Al4BSb3As2 (Cm)

This crystal was derived from Al4BSb5 (Imm2; itself made from GaAl4Sb5 by substitution) by replacing 40% of the Sb by As in an ordered pattern.

Method
We optimised the atoms and lattice with plane-wave PBEsol in VASP, keeping the symmetry. We then ran the hybrid PBE0@PBE (GPAW) on the result. For comparison we relaxed it with the machine-learned potential SevenNet-0.

Computing times, on virtual CPUs of a shared server
Method | k-points | One run
PBEsol (VASP) | 6×6×6 | not given
r2SCAN (VASP) | 6×6×6 | not given
PBE0@PBE (GPAW) | 3×3×3 | 9 min on 2 CPUs
SevenNet-0 | n/a | under 1 s on 1 CPU
One run is the wall time to compute the 10-atom cell from scratch, at fixed geometry with those k-points, plus any analysis of its bands, orbitals and charges, which differs between methods.

The PBE0@PBE k-mesh misses a band edge, which was reached by a step of 0.12 eV along the PBEsol bands.

Structure
data_Al4BSb3As2
_symmetry_space_group_name_H-M 'Cm'
_symmetry_Int_Tables_number 8
_cell_length_a 21.24
_cell_length_b 4.069
_cell_length_c 5.827
_cell_angle_alpha 90
_cell_angle_beta 105.61
_cell_angle_gamma 90
loop_
_atom_site_label
_atom_site_fract_x
_atom_site_fract_y
_atom_site_fract_z
B1 0.007 0 0.9858
Al1 0.5927 0 0.6135
Al2 0.1936 0 0.1817
Al3 0.8062 0 0.8323
Al4 0.3994 0 0.3801
Sb1 0.5014 0 0.1951
As1 0.0897 0 0.8557
Sb2 0.7004 0 0.469
As2 0.2966 0 0.0604
Sb3 0.9131 0 0.6764

Properties
Band gap (eV): PBEsol gives 0.59, PBE0@PBE gives 1.95
Formation energy (eV/atom): PBEsol gives −0.063, SevenNet-0 gives −0.120
Volume per atom (Å³): PBEsol gives 24.25, SevenNet-0 gives 24.53
Bulk modulus (GPa): SevenNet-0 gives 62
Harmonic-mean hole mass (m_e): PBEsol gives 0.19

In PBEsol the gap is indirect; the valence edge is mainly Sb p.

Stability
At 0 K, SevenNet-0 finds no imaginary vibration in a supercell of 80 atoms.